Tetragonal CaIr2As2 from first principles

CaIr2As2 was modelled from CaCo2As2 (I4/mmm) by replacing Co by Ir.

How was it computed?
VASP relaxed the cell in r2SCAN, with PBE PAW potentials (Ca_sv, As, Ir), a 450 eV cutoff, Gaussian smearing of 0.1 eV. A copy was also relaxed with PBEsol (Quantum ESPRESSO) and the machine-learned potential PET-OMat-S.

Computing times, on virtual CPUs of a shared Intel Xeon server
Method | k-points | One run
r2SCAN (VASP) | 10×10×10 | not given
r2SCAN (GPAW) | 10×10×10 | 5.2 min on 8 CPUs
PBEsol (Quantum ESPRESSO) | 10×10×10 | not given
SCAN (VASP) | 10×10×10 | not given
PET-OMat-S | n/a | under 1 s on 1 CPU
One run is the wall time to compute the 5-atom cell from scratch, at fixed geometry with those k-points, plus any analysis of its bands, orbitals and charges, which differs between methods.

A machine-learned potential finds that this structure, once disturbed, distorts and gains at least 30 meV per atom. The density of states is a broadened average over interpolated bands, and can be 20% or more from the value at the Fermi level itself.

Where are the atoms?
The crystal is tetragonal, I4/mmm (No. 139), with a = 4.040 Å, c = 11.718 Å. Its sites are Ca 2a (0, 0, 0); Ir 4d (0, 1/2, 1/4); As 4e (0, 0, 0.3699).

What does the calculation predict?
Formation energy (eV/atom): r2SCAN gives −0.645, PBEsol gives −0.529, PET-OMat-S gives −0.547
Volume per atom (Å³): r2SCAN gives 19.13, PBEsol gives 18.70, PET-OMat-S gives 19.46
Density of states at E_F (states/eV per atom): r2SCAN gives 0.36, PBEsol gives 0.42
Highest phonon at Γ (cm⁻¹): PET-OMat-S gives 251

It has no band gap in r2SCAN.

What is known of its stability?
At 0 K, local-orbital PBEsol in the program CP2K finds it unstable against strain.